Relaxed structures: TiPt3

In TiPt3, one Ti atom in 12 (site 2 of 2) was replaced by Ge or Sr. All runs used one cell of 48 atoms, in which the atoms and the lattice relaxed.

Ge substituting for Ti (site 2 of 2) in TiPt3 (P63/mmc), 1 in 12, relaxed in r2SCAN:
{"group": "P-62m", "cell": {"a": 9.616, "c": 9.045}, "sites": [["Ge", "1b", 0, 0, 0.5], ["Pt", "3f", 0, 0.1667, 0], ["Pt", "3g", 0, 0.4999, 0.5], ["Pt", "6i", 0, 0.8313, 0.2468], ["Pt", "6j", 0.1667, 0.5004, 0], ["Pt", "6k", 0.1678, 0.8321, 0.5], ["Pt", "12l", 0.1668, 0.6665, 0.2501], ["Ti", "2d", "1/3", "2/3", 0.5], ["Ti", "3f", 0, 0.6688, 0], ["Ti", "6i", 0, 0.3356, 0.2484]]}

Ge substituting for Ti (site 2 of 2) in TiPt3 (P63/mmc), 1 in 12, relaxed in PBEsol:
{"group": "P-62m", "cell": {"a": 9.562, "c": 8.997}, "sites": [["Ge", "1b", 0, 0, 0.5], ["Pt", "3f", 0, 0.1666, 0], ["Pt", "3g", 0, 0.5, 0.5], ["Pt", "6i", 0, 0.8313, 0.2469], ["Pt", "6j", 0.1669, 0.5005, 0], ["Pt", "6k", 0.1677, 0.832, 0.5], ["Pt", "12l", 0.1667, 0.6665, 0.25], ["Ti", "2d", "1/3", "2/3", 0.5], ["Ti", "3f", 0, 0.6684, 0], ["Ti", "6i", 0, 0.3353, 0.2487]]}

Ge substituting for Ti (site 2 of 2) in TiPt3 (P63/mmc), 1 in 12, relaxed in HSE06:
{"group": "P-62m", "cell": {"a": 9.593, "c": 9.002}, "sites": [["Ge", "1a", 0, 0, 0], ["Pt", "3f", 0, 0.4999, 0], ["Pt", "3g", 0, 0.8333, 0.5], ["Pt", "6i", 0, 0.1687, 0.253], ["Pt", "6j", 0.1679, 0.8321, 0], ["Pt", "6k", 0.1668, 0.6664, 0.5], ["Pt", "12l", 0.1667, 0.5002, 0.25], ["Ti", "2c", "1/3", "2/3", 0], ["Ti", "3g", 0, 0.3307, 0.5], ["Ti", "6i", 0, 0.6643, 0.2517]]}

Ge substituting for Ti (site 2 of 2) in TiPt3 (P63/mmc), 1 in 12, relaxed in HSEsol:
{"group": "P-62m", "cell": {"a": 9.523, "c": 8.937}, "sites": [["Ge", "1b", 0, 0, 0.5], ["Pt", "3f", 0, 0.1666, 0], ["Pt", "3g", 0, 0.5001, 0.5], ["Pt", "6i", 0, 0.8314, 0.2472], ["Pt", "6j", 0.1669, 0.5005, 0], ["Pt", "6k", 0.1677, 0.8321, 0.5], ["Pt", "12l", 0.1667, 0.6665, 0.25], ["Ti", "2d", "1/3", "2/3", 0.5], ["Ti", "3f", 0, 0.6691, 0], ["Ti", "6i", 0, 0.3356, 0.2484]]}

Sr substituting for Ti (site 2 of 2) in TiPt3 (P63/mmc), 1 in 12, relaxed in r2SCAN:
{"group": "P-62m", "cell": {"a": 9.671, "c": 9.072}, "sites": [["Pt", "3f", 0, 0.8331, 0], ["Pt", "3g", 0, 0.4997, 0.5], ["Pt", "6i", 0, 0.1759, 0.2387], ["Pt", "6j", 0.1675, 0.6681, 0], ["Pt", "6k", 0.1719, 0.3463, 0.5], ["Pt", "12l", 0.1662, 0.5034, 0.2489], ["Sr", "1b", 0, 0, 0.5], ["Ti", "2d", "1/3", "2/3", 0.5], ["Ti", "3f", 0, 0.3349, 0], ["Ti", "6i", 0, 0.669, 0.2516]]}

Sr substituting for Ti (site 2 of 2) in TiPt3 (P63/mmc), 1 in 12, relaxed in PBEsol:
{"group": "P-62m", "cell": {"a": 9.613, "c": 9.021}, "sites": [["Pt", "3f", 0, 0.1668, 0], ["Pt", "3g", 0, 0.5002, 0.5], ["Pt", "6i", 0, 0.8249, 0.2396], ["Pt", "6j", 0.1675, 0.4996, 0], ["Pt", "6k", 0.1712, 0.8259, 0.5], ["Pt", "12l", 0.1662, 0.6632, 0.2489], ["Sr", "1b", 0, 0, 0.5], ["Ti", "2d", "1/3", "2/3", 0.5], ["Ti", "3f", 0, 0.6652, 0], ["Ti", "6i", 0, 0.331, 0.2516]]}

Sr substituting for Ti (site 2 of 2) in TiPt3 (P63/mmc), 1 in 12, relaxed in HSE06:
{"group": "P-62m", "cell": {"a": 9.643, "c": 9.037}, "sites": [["Pt", "3f", 0, 0.5, 0], ["Pt", "3g", 0, 0.1668, 0.5], ["Pt", "6i", 0, 0.8242, 0.261], ["Pt", "6j", 0.1714, 0.8255, 0], ["Pt", "6k", 0.1676, 0.4994, 0.5], ["Pt", "12l", 0.1661, 0.6625, 0.251], ["Sr", "1a", 0, 0, 0], ["Ti", "2c", "1/3", "2/3", 0], ["Ti", "3g", 0, 0.6658, 0.5], ["Ti", "6i", 0, 0.3314, 0.2487]]}

Sr substituting for Ti (site 2 of 2) in TiPt3 (P63/mmc), 1 in 12, relaxed in HSEsol:
{"group": "P-62m", "cell": {"a": 9.569, "c": 8.97}, "sites": [["Pt", "3f", 0, 0.1667, 0], ["Pt", "3g", 0, 0.5, 0.5], ["Pt", "6i", 0, 0.8247, 0.2395], ["Pt", "6j", 0.1676, 0.4995, 0], ["Pt", "6k", 0.1711, 0.8256, 0.5], ["Pt", "12l", 0.1661, 0.6628, 0.249], ["Sr", "1b", 0, 0, 0.5], ["Ti", "2d", "1/3", "2/3", 0.5], ["Ti", "3f", 0, 0.6658, 0], ["Ti", "6i", 0, 0.3314, 0.2513]]}
